Relaxed structures: Si7C

In Si7C, one Si atom in 28 (site 5 of 5) was replaced by Mg, Al or Sb. All runs used one cell of 32 atoms, in which the atoms and the lattice relaxed.

Si7C (Amm2), relaxed in LAK (VASP):
{"group": "Amm2", "cell": {"a": 3.674, "b": 7.38, "c": 10.454}, "sites": [["C", "2a", 0, 0, 0.7472], ["Si", "2a", 0, 0, 0.2471], ["Si", "2b", 0.5, 0, 0.3742], ["Si", "2b", 0.5, 0, 0.8563], ["Si", "4d", 0, 0.223, 0.6366], ["Si", "4e", 0.5, 0.2482, 0.501]]}

Mg substituting for Si (site 5 of 5) in Si7C (Amm2), 1 in 28, relaxed in PBE (VASP):
{"group": "Imm2", "cell": {"a": 7.286, "b": 14.746, "c": 10.646}, "sites": [["C", "4d", 0, 0.1265, 0.2435], ["C", "4d", 0, 0.3556, 0.2677], ["Mg", "2b", 0, 0.5, 0.1736], ["Si", "2a", 0, 0, 0.1405], ["Si", "2a", 0, 0, 0.6276], ["Si", "2b", 0, 0.5, 0.6222], ["Si", "4c", 0.2421, 0, 0.4833], ["Si", "4c", 0.2489, 0.5, 0.4935], ["Si", "4d", 0, 0.1266, 0.7546], ["Si", "4d", 0, 0.2491, 0.622], ["Si", "4d", 0, 0.2512, 0.1541], ["Si", "4d", 0, 0.3747, 0.7494], ["Si", "8e", 0.2167, 0.1261, 0.3559], ["Si", "8e", 0.2205, 0.3686, 0.3671], ["Si", "8e", 0.242, 0.2543, 0.0021]]}

Mg substituting for Si (site 5 of 5) in Si7C (Amm2), 1 in 28, relaxed in LDA (CP2K):
{"group": "Imm2", "cell": {"a": 7.183, "b": 14.513, "c": 10.494}, "sites": [["C", "4d", 0, 0.126, 0.243], ["C", "4d", 0, 0.3541, 0.2694], ["Mg", "2b", 0, 0.5, 0.1728], ["Si", "2a", 0, 0, 0.1414], ["Si", "2a", 0, 0, 0.6276], ["Si", "2b", 0, 0.5, 0.6214], ["Si", "4c", 0.2421, 0, 0.483], ["Si", "4c", 0.25, 0, 0.9934], ["Si", "4d", 0, 0.1267, 0.7549], ["Si", "4d", 0, 0.2491, 0.6212], ["Si", "4d", 0, 0.2508, 0.1546], ["Si", "4d", 0, 0.3748, 0.7492], ["Si", "8e", 0.2165, 0.1262, 0.3553], ["Si", "8e", 0.2206, 0.3685, 0.3673], ["Si", "8e", 0.2409, 0.2546, 0.0022]]}

Al substituting for Si (site 5 of 5) in Si7C (Amm2), 1 in 28, relaxed in PBE (VASP):
{"group": "Imm2", "cell": {"a": 7.371, "b": 14.624, "c": 10.523}, "sites": [["Al", "2b", 0, 0.5, 0.1562], ["C", "4d", 0, 0.1261, 0.2481], ["C", "4d", 0, 0.367, 0.2582], ["Si", "2a", 0, 0, 0.1434], ["Si", "2a", 0, 0, 0.6225], ["Si", "2b", 0, 0.5, 0.6243], ["Si", "4c", 0.2491, 0.5, 0.497], ["Si", "4c", 0.2493, 0.5, 0.993], ["Si", "4d", 0, 0.1247, 0.7541], ["Si", "4d", 0, 0.2496, 0.6234], ["Si", "4d", 0, 0.2512, 0.1497], ["Si", "4d", 0, 0.3745, 0.7535], ["Si", "8e", 0.2183, 0.125, 0.3597], ["Si", "8e", 0.2208, 0.3721, 0.3641], ["Si", "8e", 0.2465, 0.252, 0.001]]}

Al substituting for Si (site 5 of 5) in Si7C (Amm2), 1 in 28, relaxed in LDA (CP2K):
{"group": "Imm2", "cell": {"a": 7.27, "b": 14.374, "c": 10.364}, "sites": [["Al", "2a", 0, 0, 0.8429], ["C", "4d", 0, 0.1336, 0.7414], ["C", "4d", 0, 0.3742, 0.7522], ["Si", "2a", 0, 0, 0.3762], ["Si", "2b", 0, 0.5, 0.3786], ["Si", "2b", 0, 0.5, 0.8559], ["Si", "4c", 0.2479, 0, 0.0064], ["Si", "4c", 0.2499, 0, 0.5029], ["Si", "4d", 0, 0.1255, 0.2462], ["Si", "4d", 0, 0.2491, 0.8496], ["Si", "4d", 0, 0.2505, 0.3772], ["Si", "4d", 0, 0.3754, 0.2457], ["Si", "8e", 0.2181, 0.3752, 0.6406], ["Si", "8e", 0.2206, 0.1279, 0.6362], ["Si", "8e", 0.2456, 0.2479, 0.9989]]}

Sb substituting for Si (site 5 of 5) in Si7C (Amm2), 1 in 28, relaxed in PBE (VASP):
{"group": "Imm2", "cell": {"a": 7.371, "b": 15.044, "c": 10.438}, "sites": [["C", "4d", 0, 0.1223, 0.2455], ["C", "4d", 0, 0.3446, 0.2678], ["Sb", "2b", 0, 0.5, 0.1563], ["Si", "2a", 0, 0, 0.1395], ["Si", "2a", 0, 0, 0.6291], ["Si", "2b", 0, 0.5, 0.6232], ["Si", "4c", 0.2366, 0, 0.4877], ["Si", "4c", 0.2454, 0.5, 0.49], ["Si", "4d", 0, 0.1267, 0.7536], ["Si", "4d", 0, 0.2432, 0.1529], ["Si", "4d", 0, 0.2503, 0.6247], ["Si", "4d", 0, 0.3757, 0.7504], ["Si", "8e", 0.2187, 0.1255, 0.3587], ["Si", "8e", 0.22, 0.3678, 0.3659], ["Si", "8e", 0.2446, 0.2532, 0.002]]}

Sb substituting for Si (site 5 of 5) in Si7C (Amm2), 1 in 28, relaxed in LAK (VASP):
{"group": "Imm2", "cell": {"a": 7.387, "b": 14.989, "c": 10.498}, "sites": [["C", "4d", 0, 0.1487, 0.7334], ["C", "4d", 0, 0.375, 0.7516], ["Sb", "2a", 0, 0, 0.8538], ["Si", "2a", 0, 0, 0.3758], ["Si", "2b", 0, 0.5, 0.3715], ["Si", "2b", 0, 0.5, 0.8606], ["Si", "4c", 0.2314, 0.5, 0.5138], ["Si", "4c", 0.2451, 0, 0.5061], ["Si", "4d", 0, 0.1247, 0.2505], ["Si", "4d", 0, 0.2501, 0.3751], ["Si", "4d", 0, 0.2541, 0.8496], ["Si", "4d", 0, 0.3734, 0.2476], ["Si", "8e", 0.2215, 0.3736, 0.6405], ["Si", "8e", 0.2244, 0.1305, 0.6325], ["Si", "8e", 0.2474, 0.2475, 0.9976]]}

Sb substituting for Si (site 5 of 5) in Si7C (Amm2), 1 in 28, relaxed in LDA (CP2K):
{"group": "Imm2", "cell": {"a": 7.263, "b": 14.817, "c": 10.274}, "sites": [["C", "4d", 0, 0.1215, 0.2451], ["C", "4d", 0, 0.3431, 0.2685], ["Sb", "2b", 0, 0.5, 0.1562], ["Si", "2a", 0, 0, 0.1398], ["Si", "2a", 0, 0, 0.6295], ["Si", "2b", 0, 0.5, 0.6227], ["Si", "4c", 0.2371, 0, 0.4882], ["Si", "4c", 0.2459, 0.5, 0.4896], ["Si", "4d", 0, 0.1269, 0.7541], ["Si", "4d", 0, 0.2425, 0.1532], ["Si", "4d", 0, 0.2503, 0.6243], ["Si", "4d", 0, 0.3757, 0.7505], ["Si", "8e", 0.2183, 0.1253, 0.3585], ["Si", "8e", 0.2194, 0.3676, 0.3657], ["Si", "8e", 0.2439, 0.2533, 0.002]]}
